Relaxed structures: AgAlO2

In AgAlO2, every Al atom was replaced by Ga, La or Bi. Each began in the structure of AgAlO2, and the atoms and the lattice relaxed within its symmetry.

AgBiO2 (P63/mmc), unstable to distortion according to a learned potential, relaxed in PBEsol (VASP):
{"group": "P6_3/mmc", "cell": {"a": 3.646, "c": 12.609}, "sites": [["Ag", "2c", "1/3", "2/3", 0.25], ["Bi", "2a", 0, 0, 0], ["O", "4f", "1/3", "2/3", 0.0888]]}
